Crystal record: TiAlO3 (R3m)

This crystal was modelled from BiAlO3 (Cm) by replacing Bi by Ti.

Method
The geometry is from HSE06 (VASP, 520 eV cutoff) under symmetry constraints. Single-point runs followed with LDA+U+SOC (VASP; U = 3 eV on Ti d). Values from r2SCAN (VASP) follow a separate relaxation.

Computing times, on virtual CPUs of a shared AMD EPYC server
Method | k-points | One run
HSE06 (VASP) | 4×4×4 | 6.8 min on 8 CPUs
r2SCAN (VASP) | 7×7×7 | 2.2 min on 1 CPU
LDA+U+SOC (VASP) | 7×7×7 | 5.5 min on 1 CPU
rSCAN (VASP) | 7×7×7 | 2.9 min on 1 CPU
Hartree-Fock (VASP) | 4×4×4 | 9.5 min on 4 CPUs
RPA@r2SCAN (VASP) | n/a | 62 min on 8 CPUs
HSE06+BSE (VASP) | 7×7×7 | 12 min on 16 CPUs
One run is the wall time to compute the 5-atom cell from scratch, at fixed geometry with those k-points, plus any analysis of its bands, orbitals and charges, which differs between methods. Semilocal runs correct the energies, forces and stresses of HSE06 (VASP) for a coarse k-mesh, and a single run's time leaves them out. The time of a method with +BSE in its name includes its semilocal bands and screening, but not the run whose gap it borrows. The RPA's time for a cell covers about twenty starts of its program, on the primitive cell and several k-meshes, which count as one run.

A machine-learned potential finds that this structure, once disturbed, distorts and gains at least 253 meV per atom. The HSE06 k-mesh is coarse, which can put its gap about 0.05 eV off. Bulk TiAlO3 was computed with parallel spins. At its relaxed geometry under PBEsol, the lower of two antiparallel starts ends about 50 meV per magnetic atom higher, and no other order was tried.

Properties
Band gap (eV): HSE06 gives 2.91, r2SCAN gives 0.72, LDA+U+SOC gives 1.63
Formation energy (eV/atom): HSE06 gives −2.759, r2SCAN gives −2.849
Spin moment per atom (μB): HSE06 gives 0.20, r2SCAN gives 0.20, LDA+U+SOC gives 0.20
Volume per atom (Å³): HSE06 gives 10.37, r2SCAN gives 10.26

In HSE06 the valence edge is mainly Ti d. Hartree-Fock typically makes a semiconductor's gap 5.9 eV too wide. Hartree-Fock in the program VASP disagrees on the band gap, giving 12.69 eV. Excitons were added by the Bethe-Salpeter equation (HSE06+BSE, in VASP), on r2SCAN bands moved rigidly to the gap of HSE06. In tests, such excitons' binding energies lay 10 to 90% above those of published calculations. The ions are held still. In a polar crystal their screening weakens the real binding, at times severalfold if it is well under 1 eV. In a magnet the binding energy is rough, and excitons that flip a spin are left out. HSE06's gap is often 1 to 3 eV too narrow in a wide-gap crystal, and about 1 eV in a thin film, which puts the excitons too low by as much, and an index up to 15% too high. In HSE06+BSE, the lowest direct exciton's binding energy is 1.73 eV and the lowest bright exciton's energy is 2.33 eV. The binding energy counts from the smallest direct gap, and that exciton is dark or weak.

Stability
At 0 K, PBEsol in the program VASP finds it unstable against strain. The RPA's numerical error is about 5 meV per atom in a crystal with a clear gap and 15 in one without (40 in a magnetic metal), or at times three times that, so it doesn't resolve smaller differences. In RPA@r2SCAN (VASP), at the HSE06 geometry, this crystal's formation energy from the elements is −2.766 eV/atom.

Structure
The crystal is trigonal (R3m). Its primitive cell in fractional coordinates:
a, b, c = 3.732, 3.732, 3.732 Å; α, β, γ = 92.38°, 92.38°, 87.62°
O 0.5914 0.5914 0.9088
O 0.5914 0.0708 0.3882
O 0.0708 0.5914 0.3882
Al 0.5554 0.5554 0.4242
Ti 0.9458 0.9458 0.0338